Computed properties of Ta5Nb (Pmmm)

Ta5Nb was modelled from Zr5Nb (Pmmm; itself made from Zr by substitution) by replacing Zr by Ta.

PBE: plane-wave DFT (GPAW), gave the structure
PET-MAD-S 1.6: machine-learned potential, relaxed for itself
LDA: plane-wave DFT (VASP), relaxed for itself

Computing times, on virtual CPUs of a shared server
Method | k-points | One run
PBE (GPAW) | 12×8×4 | 2 min on 6 CPUs
LDA (VASP) | 12×8×4 | not given
PET-MAD-S 1.6 | n/a | under 1 s on 1 CPU
One run is the wall time to compute the 6-atom cell from scratch, at fixed geometry with those k-points, plus any analysis of its bands, orbitals and charges, which differs between methods.

A machine-learned potential finds that this structure, once disturbed, distorts and gains at least 171 meV per atom. The density of states is a broadened average over interpolated bands, and can be 20% or more from the value at the Fermi level itself.

The crystal is orthorhombic, Pmmm (No. 47), with a = 2.787 Å, b = 4.809 Å, c = 8.315 Å. Its sites are Ta 2q (0, 0, 0.332), 2t (1/2, 1/2, 0.167), 1h (1/2, 1/2, 1/2); Nb 1a (0, 0, 0).

Property | PBE | PET-MAD-S 1.6 | LDA
Formation energy (eV/atom) | 0.168 | 0.165 | 0.175
Volume per atom (Å³) | 18.58 | 18.37 | 17.59
Density of states at E_F (states/eV per atom) | 1.17 | n/a | 1.04

It has no band gap in PBE, and the states at the Fermi level are mainly Ta d.

At 0 K, PET-MAD-S 1.6 finds it unstable, with imaginary vibration at the zone centre (down to 65i cm⁻¹). In PBE it is unstable against its elements.